Relaxed structures: MnO2

In MnO2, every Mn atom was replaced by Ti, Sn or Pb. Each began in the structure of MnO2, and the atoms and the lattice relaxed within its symmetry.

PbO2 (P42/mnm), held on the lattice of MnO2, relaxed in PBEsol (VASP):
{"group": "P4_2/mnm", "cell": {"a": 4.376, "c": 2.831}, "sites": [["O", "4g", 0.2036, 0.2036, 0.5], ["Pb", "2a", 0, 0, 0]]}
